Relaxed structures: NbSiC2

The outermost plane of Nb on both faces of a (11-20) film of NbSiC2 was replaced by Ti, Ta or W. The film has 20 atoms in its cell. They relaxed, at the in-plane lattice that an earlier step gave it.

A (11-20) film of NbSiC2, about 8 Å thick, relaxed in PBEsol:
20
Lattice="5.8279 -0.0007 0 -1.7397 5.2346 0 0 0 19.3685" pbc="T T F"
C 1.056 5.168 6.439
Nb 3.023 1.933 6.536
C 4.863 2.681 6.697
Si -0.539 4.435 6.882
C 1.84 2.621 8.038
C 0.129 0.071 8.124
Si 0.03 1.952 8.098
Nb 2.166 4.661 8.066
Nb 3.044 2.026 9.684
C -0.746 2.65 9.684
Si -0.802 4.567 9.684
C 1.006 5.214 9.684
C 0.129 0.071 11.244
Si 0.03 1.952 11.27
C 1.84 2.621 11.33
Nb 2.166 4.661 11.303
Si -0.539 4.435 12.486
C 4.863 2.681 12.672
Nb 3.023 1.933 12.833
C 1.056 5.168 12.929

A (11-20) film of NbSiC2, about 8 Å thick, with Ti for the outermost Nb, relaxed in PBEsol:
20
Lattice="5.8279 -0.0007 0 -1.7397 5.2346 0 0 0 19.4904" pbc="T T F"
C 1.046 5.172 6.537
Ti 3.013 1.946 6.566
C 4.805 2.681 6.789
Si -0.549 4.428 6.966
C 1.869 2.58 8.092
Nb 2.181 4.613 8.092
C 0.125 0.09 8.196
Si 0.037 1.974 8.159
Nb 3.035 2.046 9.745
C -0.735 2.675 9.745
Si -0.778 4.593 9.745
C 1.065 5.216 9.745
C 0.125 0.09 11.294
Si 0.037 1.974 11.331
C 1.869 2.58 11.399
Nb 2.181 4.613 11.398
Si -0.549 4.428 12.525
C 4.805 2.681 12.702
Ti 3.013 1.946 12.924
C 1.046 5.172 12.954

A (11-20) film of NbSiC2, about 8 Å thick, with Ta for the outermost Nb, relaxed in PBEsol:
20
Lattice="5.8279 -0.0007 0 -1.7397 5.2346 0 0 0 19.4904" pbc="T T F"
C 1.05 5.163 6.485
Ta 3.031 1.924 6.638
C 4.872 2.681 6.747
Si -0.54 4.432 6.937
C 1.828 2.631 8.103
Nb 2.16 4.669 8.118
C 0.131 0.067 8.183
Si 0.024 1.949 8.157
Nb 3.055 2.032 9.745
C -0.739 2.649 9.745
Si -0.797 4.568 9.745
C 1.007 5.219 9.745
C 0.131 0.067 11.307
Si 0.024 1.949 11.333
C 1.828 2.631 11.387
Nb 2.16 4.669 11.372
Si -0.54 4.432 12.554
C 4.872 2.681 12.744
Ta 3.031 1.924 12.852
C 1.05 5.163 13.005

A (11-20) film of NbSiC2, about 8 Å thick, with W for the outermost Nb, relaxed in PBEsol:
20
Lattice="5.8279 -0.0007 0 -1.7397 5.2346 0 0 0 19.4904" pbc="T T F"
C 0.99 5.213 6.463
C 4.873 2.665 6.747
W 3.102 1.861 6.783
Si -0.56 4.427 6.948
C 1.822 2.65 8.045
Si 0.043 1.939 8.147
Nb 2.139 4.705 8.108
C 0.124 0.053 8.196
Nb 3.085 2.056 9.745
C -0.721 2.631 9.745
Si -0.789 4.557 9.745
C 0.998 5.233 9.745
C 0.124 0.053 11.295
Si 0.043 1.939 11.344
C 1.822 2.65 11.445
Nb 2.139 4.705 11.382
Si -0.56 4.427 12.542
W 3.102 1.861 12.708
C 4.873 2.665 12.743
C 0.99 5.213 13.027
